Relaxed structures: Y2ScInN4

Biaxial strain was applied to Y2ScInN4 in the (0001) plane. Positive strain is tensile. The atoms and the rest of the lattice relaxed, so that the only stress is the imposed one.

Y2ScInN4 (R3m), -1.5% biaxial strain in the (0001) plane, relaxed in PBEsol (VASP):
{"group": "R3m", "cell": {"a": 3.302, "c": 32.504}, "sites": [["In", "3a", 0, 0, 0.748], ["N", "3a", 0, 0, 0.1221], ["N", "3a", 0, 0, 0.3725], ["N", "3a", 0, 0, 0.6293], ["N", "3a", 0, 0, 0.8749], ["Sc", "3a", 0, 0, 0.0025], ["Y", "3a", 0, 0, 0.2528], ["Y", "3a", 0, 0, 0.4979]]}

Y2ScInN4 (R3m), -3% biaxial strain in the (0001) plane, relaxed in PBEsol (VASP):
{"group": "R3m", "cell": {"a": 3.252, "c": 32.78}, "sites": [["In", "3a", 0, 0, 0.748], ["N", "3a", 0, 0, 0.122], ["N", "3a", 0, 0, 0.3726], ["N", "3a", 0, 0, 0.6294], ["N", "3a", 0, 0, 0.8749], ["Sc", "3a", 0, 0, 0.0024], ["Y", "3a", 0, 0, 0.2527], ["Y", "3a", 0, 0, 0.4979]]}

Y2ScInN4 (R3m), -4.5% biaxial strain in the (0001) plane, relaxed in PBEsol (VASP):
{"group": "R3m", "cell": {"a": 3.201, "c": 33.06}, "sites": [["In", "3a", 0, 0, 0.7479], ["N", "3a", 0, 0, 0.122], ["N", "3a", 0, 0, 0.3726], ["N", "3a", 0, 0, 0.6295], ["N", "3a", 0, 0, 0.875], ["Sc", "3a", 0, 0, 0.0023], ["Y", "3a", 0, 0, 0.2527], ["Y", "3a", 0, 0, 0.498]]}

Y2ScInN4 (R3m), -4.5% biaxial strain in the (0001) plane, relaxed in r2SCAN (VASP):
{"group": "R3m", "cell": {"a": 3.221, "c": 33.288}, "sites": [["In", "3a", 0, 0, 0.7479], ["N", "3a", 0, 0, 0.1218], ["N", "3a", 0, 0, 0.3729], ["N", "3a", 0, 0, 0.6295], ["N", "3a", 0, 0, 0.875], ["Sc", "3a", 0, 0, 0.0023], ["Y", "3a", 0, 0, 0.2526], ["Y", "3a", 0, 0, 0.4979]]}

Y2ScInN4 (R3m), -4.5% biaxial strain in the (0001) plane, other dimensions held, relaxed in PBEsol (VASP):
{"group": "R3m", "cell": {"a": 3.201, "c": 32.232}, "sites": [["In", "3a", 0, 0, 0.7478], ["N", "3a", 0, 0, 0.1218], ["N", "3a", 0, 0, 0.3726], ["N", "3a", 0, 0, 0.6297], ["N", "3a", 0, 0, 0.875], ["Sc", "3a", 0, 0, 0.0025], ["Y", "3a", 0, 0, 0.2528], ["Y", "3a", 0, 0, 0.4978]]}
